Relaxed structures: YAg2In

The outermost plane of Ag on both faces of a (110) film of YAg2In was replaced by Cu, Cd or Au. The film has 16 atoms in its cell. They relaxed, at the in-plane lattice that an earlier step gave it.

A (110) film of YAg2In, about 10 Å thick, relaxed in PBEsol:
16
Lattice="4.8647 0 0 0 6.8797 0 0 0 20.297" pbc="T T F"
Y 2.432 3.44 6.442
Ag 0 1.646 6.463
Ag 0 5.234 6.463
In 2.432 0 6.585
Y 0 0 8.909
Ag 2.432 1.79 8.926
In 0 3.44 8.949
Ag 2.432 5.09 8.926
In 2.432 0 11.348
Ag 0 1.65 11.371
Y 2.432 3.44 11.388
Ag 0 5.23 11.371
In 0 3.44 13.712
Ag 2.432 1.794 13.834
Ag 2.432 5.086 13.834
Y 0 0 13.855

A (110) film of YAg2In, about 10 Å thick, relaxed in r2SCAN:
16
Lattice="4.8647 0 0 0 6.8797 0 0 0 20.297" pbc="T T F"
Ag 0 1.6 6.287
Ag 0 5.279 6.287
Y 2.432 3.44 6.408
In 2.432 0 6.531
Y 0 0 8.818
In 0 3.44 8.916
Ag 2.432 1.807 8.962
Ag 2.432 5.073 8.962
Ag 0 1.633 11.335
Ag 0 5.247 11.335
In 2.432 0 11.381
Y 2.432 3.44 11.479
In 0 3.44 13.767
Y 0 0 13.889
Ag 2.432 1.839 14.01
Ag 2.432 5.04 14.01

A (110) film of YAg2In, about 10 Å thick, with Cu for the outermost Ag, relaxed in PBEsol:
16
Lattice="4.8647 0 0 0 6.8797 0 0 0 20.4117" pbc="T T F"
Y 2.432 3.44 6.413
In 2.432 0 6.684
Cu 0 2.055 6.906
Cu 0 4.824 6.906
Y 0 0 8.88
Ag 2.432 1.866 8.907
Ag 2.432 5.014 8.907
In 0 3.44 9.234
In 2.432 0 11.178
Ag 0 1.574 11.504
Y 2.432 3.44 11.531
Ag 0 5.306 11.504
Cu 2.432 1.384 13.506
Cu 2.432 5.495 13.506
In 0 3.44 13.728
Y 0 0 13.999

A (110) film of YAg2In, about 10 Å thick, with Cu for the outermost Ag, relaxed in r2SCAN:
16
Lattice="4.8647 0 0 0 6.8797 0 0 0 20.4117" pbc="T T F"
Y 2.432 3.44 6.324
In 2.432 0 6.612
Cu 0 2.044 6.85
Cu 0 4.836 6.85
Y 0 0 8.883
Ag 2.432 1.865 8.86
Ag 2.432 5.015 8.86
In 0 3.44 9.196
In 2.432 0 11.215
Y 2.432 3.44 11.529
Ag 0 1.575 11.552
Ag 0 5.305 11.552
Cu 2.432 1.396 13.562
Cu 2.432 5.484 13.562
In 0 3.44 13.8
Y 0 0 14.088

A (110) film of YAg2In, about 10 Å thick, with Cd for the outermost Ag, relaxed in PBEsol:
16
Lattice="4.8647 0 0 0 6.8797 0 0 0 20.4117" pbc="T T F"
Cd 0 1.668 5.992
Cd 0 5.212 5.992
In 2.432 0 6.608
Y 2.432 3.44 6.718
Y 0 0 8.766
In 0 3.44 8.924
Ag 2.432 1.746 9.18
Ag 2.432 5.134 9.18
Ag 0 1.694 11.231
Ag 0 5.185 11.231
In 2.432 0 11.488
Y 2.432 3.44 11.646
Y 0 0 13.694
In 0 3.44 13.803
Cd 2.432 1.772 14.42
Cd 2.432 5.108 14.42

A (110) film of YAg2In, about 10 Å thick, with Cd for the outermost Ag, relaxed in r2SCAN:
16
Lattice="4.8647 0 0 0 6.8797 0 0 0 20.4117" pbc="T T F"
Cd 0 1.679 5.83
Cd 0 5.2 5.83
In 2.432 0 6.5
Y 2.432 3.44 6.685
Y 0 0 8.661
In 0 3.44 8.882
Ag 2.432 1.759 9.214
Ag 2.432 5.12 9.214
Ag 0 1.68 11.198
Ag 0 5.199 11.198
In 2.432 0 11.53
Y 2.432 3.44 11.75
Y 0 0 13.726
In 0 3.44 13.912
Cd 2.432 1.76 14.582
Cd 2.432 5.119 14.582

A (110) film of YAg2In, about 10 Å thick, with Au for the outermost Ag, relaxed in PBEsol:
16
Lattice="4.8647 0 0 0 6.8797 0 0 0 20.4117" pbc="T T F"
Y 2.432 3.44 6.386
In 2.432 0 6.637
Au 0 1.814 6.639
Au 0 5.065 6.639
Y 0 0 8.888
Ag 2.432 1.865 8.954
Ag 2.432 5.014 8.954
In 0 3.44 9.159
In 2.432 0 11.253
Ag 0 1.575 11.458
Y 2.432 3.44 11.524
Ag 0 5.305 11.458
Au 2.432 1.626 13.773
In 0 3.44 13.775
Au 2.432 5.254 13.773
Y 0 0 14.026

A (110) film of YAg2In, about 10 Å thick, with Au for the outermost Ag, relaxed in r2SCAN:
16
Lattice="4.8647 0 0 0 6.8797 0 0 0 20.4117" pbc="T T F"
Y 2.432 3.44 6.372
In 2.432 0 6.546
Au 0 1.747 6.485
Au 0 5.132 6.485
Y 0 0 8.82
Ag 2.432 1.858 8.994
Ag 2.432 5.022 8.994
In 0 3.44 9.085
In 2.432 0 11.327
Ag 0 1.582 11.418
Ag 0 5.298 11.418
Y 2.432 3.44 11.592
Au 2.432 1.692 13.926
In 0 3.44 13.866
Au 2.432 5.187 13.926
Y 0 0 14.039
